Relaxed structures: AuSn4

A uniaxial stress strained AuSn4 along [001]. Positive strain is tensile. The atoms and the rest of the lattice relaxed, so that the only stress is the imposed one.

AuSn4 (Ccce), relaxed in LDA (VASP):
{"group": "Ccce", "origin": 2, "cell": {"a": 6.498, "b": 11.669, "c": 6.395}, "sites": [["Au", "4b", 0, 0.25, 0.75], ["Sn", "16i", 0.1642, 0.1189, 0.0845]]}

AuSn4 (Ccce), -1.2% uniaxial strain along [001], relaxed in LDA (VASP):
{"group": "Ccce", "origin": 2, "cell": {"a": 6.529, "b": 11.696, "c": 6.318}, "sites": [["Au", "4b", 0, 0.25, 0.75], ["Sn", "16i", 0.1652, 0.1186, 0.0851]]}

AuSn4 (Ccce), +1.2% uniaxial strain along [001], relaxed in LDA (VASP):
{"group": "Ccce", "origin": 2, "cell": {"a": 6.468, "b": 11.632, "c": 6.471}, "sites": [["Au", "4b", 0, 0.25, 0.75], ["Sn", "16i", 0.163, 0.1193, 0.0838]]}

AuSn4 (Ccce), +2.4% uniaxial strain along [001], relaxed in LDA (VASP):
{"group": "Ccce", "origin": 2, "cell": {"a": 6.45, "b": 11.579, "c": 6.548}, "sites": [["Au", "4b", 0, 0.25, 0.75], ["Sn", "16i", 0.1618, 0.1199, 0.0835]]}

AuSn4 (Ccce), +2.4% uniaxial strain along [001], other dimensions held, relaxed in LDA (VASP):
{"group": "Ccce", "origin": 2, "cell": {"a": 6.499, "b": 11.669, "c": 6.548}, "sites": [["Au", "4b", 0, 0.25, 0.75], ["Sn", "16i", 0.163, 0.1202, 0.0836]]}
